Relaxed structures: Hf2VN3

In Hf2VN3, the spins of the V atoms were started parallel, alternating in sign from one plane of V to the next, or absent. Indices refer to the conventional cell of the ordered crystal (P21/m). On the cubic axes of the simpler crystal in which V and Hf aren't told apart, (010) is of the type {110}. The atoms, the lattice and the sizes of the moments relaxed in each state.

Hf2VN3 (P21/m), spins ferromagnetic, relaxed in PBEsol (VASP):
{"group": "P2_1/m", "cell": {"a": 5.335, "b": 3.109, "c": 7.599, "beta": 90.88}, "sites": [["Hf", "2e", 0.0966, 0.25, 0.3388], ["Hf", "2e", 0.255, 0.75, 0.9946], ["N", "2e", 0.0794, 0.25, 0.8289], ["N", "2e", 0.2634, 0.75, 0.5063], ["N", "2e", 0.4197, 0.25, 0.1715], ["V", "2e", 0.4137, 0.25, 0.6691]]}

Hf2VN3 (started in P21/m), spins alternating (010) planes, relaxed in PBEsol (VASP):
{"group": "Pm", "cell": {"a": 5.342, "b": 3.107, "c": 7.578, "beta": 90.59}, "sites": [["Hf", "1a", 0.0115, 0, 0.0036], ["Hf", "1a", 0.6612, 0, 0.6724], ["Hf", "1b", 0.1721, 0.5, 0.661], ["Hf", "1b", 0.8218, 0.5, 0.3297], ["N", "1a", 0.0004, 0, 0.4947], ["N", "1a", 0.3373, 0, 0.8394], ["N", "1a", 0.6573, 0, 0.1606], ["N", "1b", 0.176, 0.5, 0.1727], ["N", "1b", 0.496, 0.5, 0.4939], ["N", "1b", 0.8329, 0.5, 0.8386], ["V", "1a", 0.3383, 0, 0.3241], ["V", "1b", 0.4951, 0.5, 0.0091]]}

Hf2VN3 (P21/m), no spin, relaxed in PBEsol (VASP):
{"group": "P2_1/m", "cell": {"a": 5.347, "b": 3.106, "c": 7.564, "beta": 90.58}, "sites": [["Hf", "2e", 0.0951, 0.25, 0.3369], ["Hf", "2e", 0.2559, 0.75, 0.9942], ["N", "2e", 0.0839, 0.25, 0.828], ["N", "2e", 0.2591, 0.75, 0.5063], ["N", "2e", 0.4207, 0.25, 0.1731], ["V", "2e", 0.4232, 0.25, 0.656]]}
